Relaxed structures: BaAuAl2Ge

Films of BaAuAl2Ge with (100) faces were cut to different thicknesses. Each has the bulk's composition, and bare surfaces. Indices refer to the conventional cell of the ordered crystal (I4mm). The in-plane lattice was held at the bulk's, and all atoms relaxed.

BaAuAl2Ge (I4mm), relaxed in PBEsol:
{"group": "I4mm", "cell": {"a": 4.428, "c": 11.116}, "sites": [["Al", "4b", 0, 0.5, 0.2545], ["Au", "2a", 0, 0, 0.6398], ["Ba", "2a", 0, 0, 0.9982], ["Ge", "2a", 0, 0, 0.3986]]}

BaAuAl2Ge (I4mm), relaxed in r2SCAN+SOC:
{"group": "I4mm", "cell": {"a": 4.442, "c": 11.327}, "sites": [["Al", "4b", 0, 0.5, 0.2537], ["Au", "2a", 0, 0, 0.6423], ["Ba", "2a", 0, 0, 0.0003], ["Ge", "2a", 0, 0, 0.3955]]}

The (100) surface of BaAuAl2Ge (I4mm), 6.6 Å film, relaxed in r2SCAN:
15
Lattice="11.3759 0 0 0 4.4434 0 0 0 17.429" pbc="T T F"
Ba 5.774 2.222 6.367
Ge 10.065 2.222 6.434
Al 8.694 0 6.543
Al 2.828 0 6.695
Au 1.463 2.222 6.712
Ge 4.572 0 8.715
Au 7.278 0 8.715
Ba 11.335 0 8.715
Al 3.056 2.222 8.715
Al 8.676 2.222 8.715
Al 2.828 0 10.734
Au 1.463 2.222 10.717
Al 8.694 0 10.886
Ge 10.065 2.222 10.995
Ba 5.774 2.222 11.062

The (100) surface of BaAuAl2Ge (I4mm), 6.6 Å film, relaxed in PBEsol:
15
Lattice="11.1163 0 0 0 4.4283 0 0 0 17.429" pbc="T T F"
Ba 5.627 2.214 6.391
Ge 9.863 2.214 6.434
Al 8.49 0 6.538
Al 2.756 0 6.684
Au 1.417 2.214 6.697
Ge 4.491 0 8.715
Au 7.108 0 8.715
Ba 11.073 0 8.715
Al 2.991 2.214 8.715
Al 8.487 2.214 8.715
Al 2.756 0 10.745
Au 1.417 2.214 10.732
Al 8.49 0 10.891
Ba 5.627 2.214 11.038
Ge 9.863 2.214 10.995

The (100) surface of BaAuAl2Ge (I4mm), 6.6 Å film, relaxed in r2SCAN+SOC:
15
Lattice="11.3299 0 0 0 4.442 0 0 0 17.429" pbc="T T F"
Ba 5.742 2.221 6.373
Ge 10.036 2.221 6.429
Al 8.669 0 6.557
Al 2.803 0 6.687
Au 1.464 2.221 6.705
Ge 4.553 0 8.715
Au 7.25 0 8.715
Ba 11.295 0 8.715
Al 3.03 2.221 8.715
Al 8.635 2.221 8.715
Al 2.803 0 10.742
Au 1.464 2.221 10.724
Al 8.669 0 10.872
Ge 10.036 2.221 11
Ba 5.742 2.221 11.056

The (100) surface of BaAuAl2Ge (I4mm), 8.9 Å film, relaxed in r2SCAN:
20
Lattice="11.3759 0 0 0 4.4434 0 0 0 19.6435" pbc="T T F"
Ba 5.646 2.222 6.355
Ge 10.172 2.222 6.411
Al 2.812 0 6.541
Al 8.812 0 6.551
Au 1.475 2.222 6.645
Au 7.297 0 8.582
Al 8.66 2.222 8.637
Ge 4.427 0 8.695
Ba 0.055 0 8.786
Al 2.875 2.222 8.764
Al 8.563 0 10.88
Ba 5.743 2.222 10.857
Ge 10.115 2.222 10.948
Al 2.972 0 11.006
Au 1.609 2.222 11.061
Au 7.163 0 12.998
Al 3.124 2.222 13.093
Al 8.5 2.222 13.103
Ge 4.484 0 13.233
Ba 11.334 0 13.288

The (100) surface of BaAuAl2Ge (I4mm), 8.9 Å film, relaxed in PBEsol:
20
Lattice="11.1163 0 0 0 4.4283 0 0 0 19.6435" pbc="T T F"
Ba 5.514 2.214 6.39
Ge 9.945 2.214 6.426
Al 2.748 0 6.553
Al 8.587 0 6.562
Au 1.451 2.214 6.633
Au 7.093 0 8.612
Ge 4.38 0 8.695
Al 8.45 2.214 8.669
Ba 0.035 0 8.77
Al 2.835 2.214 8.77
Al 8.393 0 10.873
Ba 5.593 2.214 10.873
Ge 9.938 2.214 10.948
Al 2.892 0 10.974
Au 1.535 2.214 11.032
Au 7.009 0 13.01
Al 3.029 2.214 13.082
Al 8.306 2.214 13.091
Ge 4.387 0 13.218
Ba 11.072 0 13.253

The (100) surface of BaAuAl2Ge (I4mm), 8.9 Å film, relaxed in r2SCAN+SOC:
20
Lattice="11.3299 0 0 0 4.442 0 0 0 19.6435" pbc="T T F"
Ba 5.624 2.221 6.361
Ge 10.141 2.221 6.425
Al 2.784 0 6.546
Al 8.781 0 6.559
Au 1.477 2.221 6.654
Au 7.267 0 8.584
Al 8.608 2.221 8.643
Ge 4.422 0 8.687
Ba 0.052 0 8.789
Al 2.864 2.221 8.769
Al 8.529 0 10.875
Ba 5.717 2.221 10.854
Al 2.943 0 11.001
Ge 10.087 2.221 10.956
Au 1.602 2.221 11.06
Au 7.141 0 12.99
Al 3.116 2.221 13.084
Al 8.449 2.221 13.098
Ge 4.476 0 13.219
Ba 11.289 0 13.283

The (100) surface of BaAuAl2Ge (I4mm), 11.1 Å film, relaxed in r2SCAN:
25
Lattice="11.3759 0 0 0 4.4434 0 0 0 21.858" pbc="T T F"
Ba 5.734 2.222 6.325
Al 2.846 0 6.539
Ge 10.113 2.222 6.485
Al 8.761 0 6.584
Au 1.47 2.222 6.62
Au 7.243 0 8.627
Ge 4.494 0 8.652
Al 2.941 2.222 8.678
Al 8.601 2.222 8.711
Ba 0.049 0 8.759
Al 2.932 0 10.929
Al 8.48 0 10.929
Au 1.713 2.222 10.929
Ba 5.701 2.222 10.929
Ge 10.094 2.222 10.929
Ba 0.049 0 13.099
Al 8.601 2.222 13.147
Ge 4.494 0 13.206
Au 7.243 0 13.231
Al 2.941 2.222 13.18
Au 1.47 2.222 15.238
Al 2.846 0 15.319
Al 8.761 0 15.274
Ge 10.113 2.222 15.373
Ba 5.734 2.222 15.533

The (100) surface of BaAuAl2Ge (I4mm), 11.1 Å film, relaxed in PBEsol:
25
Lattice="11.1163 0 0 0 4.4283 0 0 0 21.858" pbc="T T F"
Ba 5.583 2.214 6.377
Ge 9.897 2.214 6.492
Al 2.782 0 6.55
Al 8.539 0 6.576
Au 1.441 2.214 6.612
Ba 0.03 0 8.736
Ge 4.41 0 8.672
Au 7.075 0 8.656
Al 2.875 2.214 8.706
Al 8.421 2.214 8.735
Al 2.846 0 10.929
Al 8.326 0 10.929
Au 1.588 2.214 10.929
Ba 5.549 2.214 10.929
Ge 9.962 2.214 10.929
Ba 0.03 0 13.122
Al 8.421 2.214 13.123
Ge 4.41 0 13.186
Au 7.075 0 13.202
Al 2.875 2.214 13.152
Au 1.441 2.214 15.246
Al 2.782 0 15.308
Al 8.539 0 15.282
Ge 9.897 2.214 15.366
Ba 5.583 2.214 15.481

The (100) surface of BaAuAl2Ge (I4mm), 11.1 Å film, relaxed in r2SCAN+SOC:
25
Lattice="11.3299 0 0 0 4.442 0 0 0 21.858" pbc="T T F"
Ba 5.694 2.221 6.327
Al 2.818 0 6.537
Ge 10.086 2.221 6.483
Al 8.73 0 6.589
Au 1.468 2.221 6.622
Ge 4.481 0 8.649
Au 7.22 0 8.628
Al 2.924 2.221 8.679
Al 8.565 2.221 8.706
Ba 0.048 0 8.762
Al 2.926 0 10.929
Al 8.445 0 10.929
Au 1.708 2.221 10.929
Ba 5.677 2.221 10.929
Ge 10.06 2.221 10.929
Ba 0.048 0 13.096
Ge 4.481 0 13.209
Au 7.22 0 13.23
Al 2.924 2.221 13.179
Al 8.565 2.221 13.152
Au 1.468 2.221 15.236
Al 2.818 0 15.321
Al 8.73 0 15.269
Ge 10.086 2.221 15.375
Ba 5.694 2.221 15.531

The (100) surface of BaAuAl2Ge (I4mm), 13.3 Å film, relaxed in r2SCAN:
30
Lattice="11.3759 0 0 0 4.4434 0 0 0 24.0725" pbc="T T F"
Ba 5.688 2.222 6.338
Al 2.854 0 6.508
Al 8.749 0 6.536
Ge 10.12 2.222 6.504
Au 1.495 2.222 6.616
Au 7.251 0 8.593
Ba 0.071 0 8.731
Ge 4.46 0 8.655
Al 2.926 2.222 8.709
Al 8.625 2.222 8.71
Al 8.541 0 10.862
Au 1.646 2.222 10.943
Ba 5.71 2.222 10.906
Ge 10.156 2.222 10.932
Al 2.898 0 10.957
Ge 4.468 0 13.141
Au 7.334 0 13.129
Al 8.586 2.222 13.115
Ba 0.022 0 13.166
Al 2.853 2.222 13.211
Ba 5.759 2.222 15.341
Al 2.937 0 15.363
Al 8.614 0 15.363
Ge 10.148 2.222 15.417
Au 1.563 2.222 15.48
Au 7.183 0 17.457
Al 3.061 2.222 17.537
Ge 4.432 0 17.568
Al 8.542 2.222 17.564
Ba 0 0 17.734

The (100) surface of BaAuAl2Ge (I4mm), 13.3 Å film, relaxed in PBEsol:
30
Lattice="11.1163 0 0 0 4.4283 0 0 0 24.0725" pbc="T T F"
Ba 5.547 2.214 6.385
Al 2.776 0 6.537
Al 8.53 0 6.546
Ge 9.903 2.214 6.517
Au 1.453 2.214 6.618
Au 7.074 0 8.63
Ba 0.043 0 8.737
Ge 4.395 0 8.668
Al 2.871 2.214 8.727
Al 8.429 2.214 8.736
Al 8.371 0 10.881
Au 1.573 2.214 10.944
Ba 5.558 2.214 10.912
Ge 9.981 2.214 10.939
Al 2.835 0 10.952
Ge 4.423 0 13.133
Au 7.131 0 13.128
Al 8.393 2.214 13.12
Ba 0 0 13.161
Al 2.813 2.214 13.191
Al 2.871 0 15.337
Al 8.429 0 15.345
Ba 5.601 2.214 15.335
Au 1.516 2.214 15.442
Ge 9.953 2.214 15.404
Au 7.011 0 17.455
Al 2.972 2.214 17.527
Al 8.334 2.214 17.536
Ge 4.344 0 17.556
Ba 11.105 0 17.687

The (100) surface of BaAuAl2Ge (I4mm), 13.3 Å film, relaxed in r2SCAN+SOC:
30
Lattice="11.3299 0 0 0 4.442 0 0 0 24.0725" pbc="T T F"
Ba 5.657 2.221 6.338
Al 2.821 0 6.517
Al 8.723 0 6.544
Ge 10.098 2.221 6.498
Au 1.489 2.221 6.62
Au 7.225 0 8.588
Ba 0.066 0 8.741
Ge 4.455 0 8.656
Al 2.91 2.221 8.71
Al 8.581 2.221 8.699
Al 8.497 0 10.857
Au 1.646 2.221 10.946
Ba 5.684 2.221 10.908
Ge 10.118 2.221 10.93
Al 2.892 0 10.959
Ge 4.453 0 13.143
Au 7.311 0 13.127
Al 8.557 2.221 13.113
Ba 0.02 0 13.164
Al 2.832 2.221 13.216
Ba 5.731 2.221 15.332
Al 2.916 0 15.374
Al 8.575 0 15.363
Ge 10.12 2.221 15.417
Au 1.56 2.221 15.484
Au 7.154 0 17.453
Al 3.058 2.221 17.529
Ge 4.433 0 17.575
Al 8.486 2.221 17.556
Ba 11.322 0 17.734
